Computed properties of Sc5Bi2Sb2Te (C2/m)

This crystal was modelled from Sc5Bi4Te (I4/m) by replacing 50% of the Bi by Sb in an ordered pattern.

r2SCAN: meta-GGA DFT (VASP), gave the structure
PBEsol: plane-wave DFT (GPAW), relaxed for itself
MACE-MPA-0: machine-learned potential, relaxed for itself

Computing times, on virtual CPUs of a shared Intel Xeon server
Method | k-points | One run
r2SCAN (VASP) | 7×7×7 | not given
r2SCAN (GPAW) | 7×7×7 | 80 min on 8 CPUs
PBEsol (GPAW) | 7×7×7 | 14 min on 8 CPUs
MACE-MPA-0 | n/a | under 1 s on 1 CPU
One run is the wall time to compute the 10-atom cell from scratch, at fixed geometry with those k-points, plus any analysis of its bands, orbitals and charges, which differs between methods.

The density of states is a broadened average over interpolated bands, and can be 20% or more from the value at the Fermi level itself.

The crystal is monoclinic, C2/m (No. 12), with a = 13.281 Å, b = 5.940 Å, c = 9.387 Å, β = 135.0°. Its sites are Sc 2a (0, 0, 0), 4i (0.3947, 0, 0.196), 4i (0.1926, 0, 0.596); Te 2b (0, 1/2, 0); Bi 4i (0.3000, 0, 0.403); Sb 4i (0.0998, 0, 0.802).

At 0 K, MACE-MPA-0 finds no imaginary vibration in a supercell of 80 atoms.

Property | Method and value
Formation energy (eV/atom) | r2SCAN gives −1.075, PBEsol gives −0.950, MACE-MPA-0 gives −0.892
Volume per atom (Å³) | r2SCAN gives 26.20, PBEsol gives 25.07, MACE-MPA-0 gives 26.31
Bulk modulus (GPa) | MACE-MPA-0 gives 62
Density of states within 0.4 eV of E_F (states/eV per atom) | r2SCAN gives 0.33, PBEsol gives 0.34

It has no band gap in r2SCAN, and the states at the Fermi level are mainly Sc d.